Relaxed structures: MgCd2Se3

In MgCd2Se3, one Cd atom in 12 (site 1 of 3) was replaced by Ga or Tl. All runs used one cell of 36 atoms, in which the atoms and the lattice relaxed.

MgCd2Se3 (C2/m), relaxed in r2SCAN:
{"group": "C2/m", "cell": {"a": 13.183, "b": 3.974, "c": 11.249, "beta": 115.24}, "sites": [["Cd", "2a", 0, 0, 0], ["Cd", "2c", 0, 0, 0.5], ["Cd", "4i", 0.164, 0.5, 0.8318], ["Mg", "4i", 0.169, 0.5, 0.3355], ["Se", "4i", 0.0055, 0, 0.2538], ["Se", "4i", 0.168, 0.5, 0.0879], ["Se", "4i", 0.1712, 0.5, 0.5819]]}

MgCd2Se3 (C2/m), relaxed in PBEsol:
{"group": "C2/m", "cell": {"a": 13.067, "b": 3.944, "c": 11.157, "beta": 115.22}, "sites": [["Cd", "2a", 0, 0, 0], ["Cd", "2c", 0, 0, 0.5], ["Cd", "4i", 0.1642, 0.5, 0.8319], ["Mg", "4i", 0.1685, 0.5, 0.3349], ["Se", "4i", 0.0047, 0, 0.2531], ["Se", "4i", 0.1678, 0.5, 0.0869], ["Se", "4i", 0.1703, 0.5, 0.5821]]}

Ga substituting for Cd (site 1 of 3) in MgCd2Se3 (C2/m), 1 in 12, relaxed in r2SCAN:
{"group": "C2/m", "cell": {"a": 13.17, "b": 11.901, "c": 11.211, "beta": 115.24}, "sites": [["Cd", "2c", 0, 0, 0.5], ["Cd", "4g", 0, 0.3337, 0], ["Cd", "4h", 0, 0.3342, 0.5], ["Cd", "4i", 0.1641, 0.5, 0.8315], ["Cd", "8j", 0.1647, 0.1672, 0.8319], ["Ga", "2a", 0, 0, 0], ["Mg", "4i", 0.1683, 0.5, 0.3354], ["Mg", "8j", 0.1684, 0.1663, 0.3352], ["Se", "4i", 0.0059, 0, 0.2454], ["Se", "4i", 0.168, 0.5, 0.0878], ["Se", "4i", 0.172, 0.5, 0.5823], ["Se", "8j", 0.0046, 0.3332, 0.2538], ["Se", "8j", 0.1624, 0.1616, 0.0843], ["Se", "8j", 0.1721, 0.1666, 0.5831]]}

Ga substituting for Cd (site 1 of 3) in MgCd2Se3 (C2/m), 1 in 12, relaxed in PBEsol:
{"group": "C2/m", "cell": {"a": 13.051, "b": 11.816, "c": 11.112, "beta": 115.19}, "sites": [["Cd", "2c", 0, 0, 0.5], ["Cd", "4g", 0, 0.3338, 0], ["Cd", "4h", 0, 0.3343, 0.5], ["Cd", "4i", 0.1642, 0.5, 0.8313], ["Cd", "8j", 0.1649, 0.1671, 0.8321], ["Ga", "2a", 0, 0, 0], ["Mg", "4i", 0.1677, 0.5, 0.3346], ["Mg", "8j", 0.1681, 0.1664, 0.3349], ["Se", "4i", 0.0055, 0, 0.2445], ["Se", "4i", 0.1682, 0.5, 0.0871], ["Se", "4i", 0.1711, 0.5, 0.5821], ["Se", "8j", 0.0035, 0.3331, 0.2528], ["Se", "8j", 0.1617, 0.161, 0.0831], ["Se", "8j", 0.171, 0.1666, 0.5834]]}

Tl substituting for Cd (site 1 of 3) in MgCd2Se3 (C2/m), 1 in 12, relaxed in r2SCAN:
{"group": "C2/m", "cell": {"a": 13.225, "b": 11.955, "c": 11.298, "beta": 115.21}, "sites": [["Cd", "2c", 0, 0, 0.5], ["Cd", "4g", 0, 0.3345, 0], ["Cd", "4h", 0, 0.3333, 0.5], ["Cd", "4i", 0.163, 0.5, 0.8308], ["Cd", "8j", 0.1622, 0.1656, 0.8301], ["Mg", "4i", 0.1694, 0.5, 0.3356], ["Mg", "8j", 0.171, 0.168, 0.3379], ["Se", "4i", 0.006, 0, 0.2611], ["Se", "4i", 0.1685, 0.5, 0.0875], ["Se", "4i", 0.1708, 0.5, 0.5816], ["Se", "8j", 0.0058, 0.3335, 0.2536], ["Se", "8j", 0.172, 0.1673, 0.5816], ["Se", "8j", 0.1727, 0.1712, 0.0919], ["Tl", "2a", 0, 0, 0]]}

Tl substituting for Cd (site 1 of 3) in MgCd2Se3 (C2/m), 1 in 12, relaxed in PBEsol:
{"group": "C2/m", "cell": {"a": 13.108, "b": 11.863, "c": 11.199, "beta": 115.21}, "sites": [["Cd", "2c", 0, 0, 0.5], ["Cd", "4g", 0, 0.3347, 0], ["Cd", "4h", 0, 0.3334, 0.5], ["Cd", "4i", 0.1632, 0.5, 0.8308], ["Cd", "8j", 0.1622, 0.1655, 0.8305], ["Mg", "4i", 0.169, 0.5, 0.3349], ["Mg", "8j", 0.1704, 0.1679, 0.3372], ["Se", "4i", 0.0055, 0, 0.2602], ["Se", "4i", 0.1687, 0.5, 0.0867], ["Se", "4i", 0.1699, 0.5, 0.5817], ["Se", "8j", 0.0049, 0.3334, 0.2527], ["Se", "8j", 0.171, 0.1672, 0.5819], ["Se", "8j", 0.1722, 0.1709, 0.0906], ["Tl", "2a", 0, 0, 0]]}
